Relaxed structures: SnGeSi

In SnGeSi, every Ge atom was replaced by C or Pb. Each began in the structure of SnGeSi, and the atoms and the lattice relaxed within its symmetry.

SnPbSi (P3m1), unstable to distortion according to a learned potential, relaxed in r2SCAN (VASP):
{"group": "P3m1", "cell": {"a": 4.245, "c": 24.599}, "sites": [["Pb", "1a", 0, 0, 0.104], ["Pb", "1a", 0, 0, 0.2651], ["Pb", "1b", "1/3", "2/3", 0.3426], ["Pb", "1c", "2/3", "1/3", 0.4899], ["Si", "1a", 0, 0, 0.6442], ["Si", "1a", 0, 0, 0.7396], ["Si", "1b", "1/3", "2/3", 0.4501], ["Si", "1b", "1/3", "2/3", 0.8813], ["Sn", "1b", "1/3", "2/3", 0.7754], ["Sn", "1c", "2/3", "1/3", 0.0321], ["Sn", "1c", "2/3", "1/3", 0.6086], ["Sn", "1c", "2/3", "1/3", 0.9171]]}

SnPbSi (P3m1), unstable to distortion according to a learned potential, relaxed in PBE (VASP):
{"group": "P3m1", "cell": {"a": 4.285, "c": 24.739}, "sites": [["Pb", "1a", 0, 0, 0.1067], ["Pb", "1a", 0, 0, 0.2612], ["Pb", "1b", "1/3", "2/3", 0.3405], ["Pb", "1c", "2/3", "1/3", 0.4891], ["Si", "1a", 0, 0, 0.6446], ["Si", "1a", 0, 0, 0.74], ["Si", "1b", "1/3", "2/3", 0.4488], ["Si", "1b", "1/3", "2/3", 0.8822], ["Sn", "1b", "1/3", "2/3", 0.7759], ["Sn", "1c", "2/3", "1/3", 0.034], ["Sn", "1c", "2/3", "1/3", 0.6088], ["Sn", "1c", "2/3", "1/3", 0.9182]]}

SnPbSi (P3m1), held on the lattice of SnGeSi, relaxed in r2SCAN (VASP):
{"group": "P3m1", "cell": {"a": 4.179, "c": 20.419}, "sites": [["Pb", "1a", 0, 0, 0.1171], ["Pb", "1a", 0, 0, 0.2501], ["Pb", "1b", "1/3", "2/3", 0.314], ["Pb", "1c", "2/3", "1/3", 0.4729], ["Si", "1a", 0, 0, 0.6371], ["Si", "1a", 0, 0, 0.7469], ["Si", "1b", "1/3", "2/3", 0.4354], ["Si", "1b", "1/3", "2/3", 0.8995], ["Sn", "1b", "1/3", "2/3", 0.7784], ["Sn", "1c", "2/3", "1/3", 0.0611], ["Sn", "1c", "2/3", "1/3", 0.6063], ["Sn", "1c", "2/3", "1/3", 0.9311]]}

SnPbSi (P3m1), held on the lattice of SnGeSi, relaxed in PBE (VASP):
{"group": "P3m1", "cell": {"a": 4.226, "c": 20.639}, "sites": [["Pb", "1a", 0, 0, 0.1165], ["Pb", "1a", 0, 0, 0.2503], ["Pb", "1b", "1/3", "2/3", 0.3151], ["Pb", "1c", "2/3", "1/3", 0.4739], ["Si", "1a", 0, 0, 0.6377], ["Si", "1a", 0, 0, 0.747], ["Si", "1b", "1/3", "2/3", 0.4367], ["Si", "1b", "1/3", "2/3", 0.8986], ["Sn", "1b", "1/3", "2/3", 0.7777], ["Sn", "1c", "2/3", "1/3", 0.0595], ["Sn", "1c", "2/3", "1/3", 0.6076], ["Sn", "1c", "2/3", "1/3", 0.9294]]}
